Tetragonal Fe4CoNi3 from first principles

The starting structure is that of NiFe (P4/mmm), with 1/4 of the Ni replaced by Co in one ordered arrangement.

VASP relaxed the cell in PBEsol, with PBE PAW potentials (Fe, Co, Ni), a 450 eV cutoff, Gaussian smearing of 0.1 eV. That geometry also served for r2SCAN (VASP). A copy was also relaxed with the machine-learned potential SevenNet-0.

Computing times, on virtual CPUs of a shared server
Method | k-points | One run
PBEsol (VASP) | 11×11×11 | 2.8 min on 6 CPUs
r2SCAN (VASP) | 11×11×11 | 5.3 min on 16 CPUs
SevenNet-0 | n/a | under 1 s on 1 CPU
One run is the wall time to compute the 8-atom cell from scratch, at fixed geometry with those k-points, plus any analysis of its bands, orbitals and charges, which differs between methods.

The density of states is a broadened average over interpolated bands, and can be 20% or more from the value at the Fermi level itself. Bulk Fe4CoNi3 was computed with parallel spins. At its relaxed geometry under PBEsol, one antiparallel start ends about 70 meV per magnetic atom higher, and no other order was tried. The k-mesh alone can make changes of about 3% in the density of states, so its trend here is hardly resolved.

The crystal is tetragonal (I4/mmm). Its primitive cell in extended XYZ format, in Å:
8
Lattice="3.4886 0 3.5084 3.4886 0 -3.5084 -3.4886 3.5084 0" pbc="T T T"
Fe 1.744 0 -1.754
Fe 1.744 1.754 0
Fe -1.744 1.754 0
Fe 1.744 0 1.754
Co 0 0 0
Ni 0 1.754 1.754
Ni 3.489 0 0
Ni 0 1.754 -1.754

Property | PBEsol | SevenNet-0 | r2SCAN
Formation energy (eV/atom) | −0.021 | −0.053 | n/a
Spin moment per atom (μB) | 1.64 | n/a | 1.81
Volume per atom (Å³) | 10.73 | 11.30 | n/a
Bulk modulus (GPa) | n/a | 145 | n/a
Density of states at E_F (states/eV per atom) | 0.88 | n/a | 0.70

It has no band gap in PBEsol, and the states at the Fermi level are mainly Fe d and Ni d. The force field MEAM disagrees on the bulk modulus, giving 192 GPa.

At 0 K, SevenNet-0 finds no imaginary vibration in a supercell of 64 atoms.